Relaxed structures: Ga2PAs

In Ga2PAs, one P atom in 9 was replaced by S, Se or Sn. All runs used one cell of 36 atoms, in which the atoms and the lattice relaxed.

S substituting for P in Ga2PAs (P3m1), 1 in 9, relaxed in PBE (VASP):
{"group": "R3m", "cell": {"a": 11.987, "c": 19.546}, "sites": [["As", "9b", 0.1099, 0.5549, 0.5969], ["As", "9b", 0.1108, 0.2215, 0.2639], ["As", "9b", 0.111, 0.5555, 0.2643], ["Ga", "3a", 0, 0, 0.2192], ["Ga", "3a", 0, 0, 0.5537], ["Ga", "3a", 0, 0, 0.89], ["Ga", "9b", 0.1017, 0.5509, 0.3912], ["Ga", "9b", 0.1107, 0.2215, 0.3915], ["Ga", "9b", 0.1109, 0.2218, 0.0585], ["Ga", "18c", 0.0003, 0.3343, 0.8866], ["P", "3a", 0, 0, 0.0965], ["P", "3a", 0, 0, 0.4309], ["P", "18c", 0.001, 0.3341, 0.0973], ["S", "3a", 0, 0, 0.7634]]}

Se substituting for P in Ga2PAs (P3m1), 1 in 9, relaxed in PBE (VASP):
{"group": "R3m", "cell": {"a": 12.019, "c": 19.593}, "sites": [["As", "9b", 0.1088, 0.5544, 0.598], ["As", "9b", 0.1099, 0.5549, 0.2633], ["As", "9b", 0.1108, 0.2217, 0.2638], ["Ga", "3a", 0, 0, 0.2192], ["Ga", "3a", 0, 0, 0.554], ["Ga", "3a", 0, 0, 0.8944], ["Ga", "9b", 0.0953, 0.5477, 0.3897], ["Ga", "9b", 0.1107, 0.2214, 0.3914], ["Ga", "9b", 0.111, 0.5555, 0.7259], ["Ga", "18c", 0.0001, 0.3326, 0.2196], ["P", "3a", 0, 0, 0.0965], ["P", "3a", 0, 0, 0.431], ["P", "18c", 0.0017, 0.3339, 0.0972], ["Se", "3a", 0, 0, 0.7632]]}

Sn substituting for P in Ga2PAs (P3m1), 1 in 9, spin-polarized, relaxed in PBE (VASP):
{"group": "R3m", "cell": {"a": 11.978, "c": 19.735}, "sites": [["As", "9b", 0.1073, 0.5537, 0.2621], ["As", "9b", 0.1089, 0.5545, 0.6008], ["As", "9b", 0.1107, 0.5554, 0.931], ["Ga", "3a", 0, 0, 0.2196], ["Ga", "3a", 0, 0, 0.5537], ["Ga", "3a", 0, 0, 0.8944], ["Ga", "9b", 0.0975, 0.5488, 0.3882], ["Ga", "9b", 0.1091, 0.5545, 0.7268], ["Ga", "9b", 0.1109, 0.5555, 0.0582], ["Ga", "18c", 0.0003, 0.3352, 0.5519], ["P", "3a", 0, 0, 0.0975], ["P", "3a", 0, 0, 0.4311], ["P", "18c", 0.0008, 0.3358, 0.7638], ["Sn", "3a", 0, 0, 0.764]]}
